Relaxed structures: Zr3TiSe8

Sheets with different numbers of (001) layers were taken from layered Zr3TiSe8, stacked as in the bulk. Indices refer to the conventional cell of the ordered crystal (Pmm2). Each sheet stands free in vacuum, and its atoms and in-plane lattice relaxed.

Zr3TiSe8 (Pmm2), relaxed in PBE+D3(BJ) (GPAW):
{"group": "Pmm2", "cell": {"a": 3.681, "b": 10.601, "c": 7.633}, "sites": [["Se", "1a", 0, 0, 0.3862], ["Se", "1a", 0, 0, 0.8518], ["Se", "1b", 0, 0.5, 0.3589], ["Se", "1b", 0, 0.5, 0.8636], ["Se", "2h", 0.5, 0.2417, 0.138], ["Se", "2h", 0.5, 0.2453, 0.6325], ["Ti", "1c", 0.5, 0, 0.5949], ["Zr", "1d", 0.5, 0.5, 0.5881], ["Zr", "2g", 0, 0.2484, 0.9078]]}

A sheet of Zr3TiSe8 (Pmm2), 1 layer, relaxed in PBE+D3(BJ) (GPAW):
12
Lattice="10.5077 0 0 0 3.7003 0 0 0 18.9732" pbc="T T F"
Se 2.623 1.85 6.451
Se 7.885 1.85 6.451
Zr 2.62 0 8.2
Zr 7.888 0 8.2
Se 0 0 8.709
Se 5.254 0 8.7
Se 2.576 1.85 10.319
Se 7.932 1.85 10.319
Ti 0 1.85 10.686
Zr 5.254 1.85 10.804
Se 0 0 12.269
Se 5.254 0 12.551

A sheet of Zr3TiSe8 (Pmm2), 2 layers, relaxed in PBE+D3(BJ) (GPAW):
24
Lattice="10.5488 0 0 0 3.6928 0 0 0 26.8921" pbc="T T F"
Se 2.602 1.846 6.572
Se 7.947 1.846 6.572
Zr 2.624 0 8.324
Zr 7.925 0 8.324
Se 0 0 8.81
Se 5.274 0 8.752
Se 2.586 1.846 10.442
Se 7.963 1.846 10.442
Ti 0 1.846 10.775
Zr 5.274 1.846 10.849
Se 0 0 12.363
Se 5.274 0 12.597
Se 2.546 1.846 14.301
Se 8.002 1.846 14.301
Zr 2.622 0 16.05
Zr 7.926 0 16.05
Se 0 0 16.534
Se 5.274 0 16.466
Se 2.587 1.846 18.16
Se 7.962 1.846 18.16
Ti 0 1.846 18.502
Zr 5.274 1.846 18.578
Se 0 0 20.091
Se 5.274 0 20.328
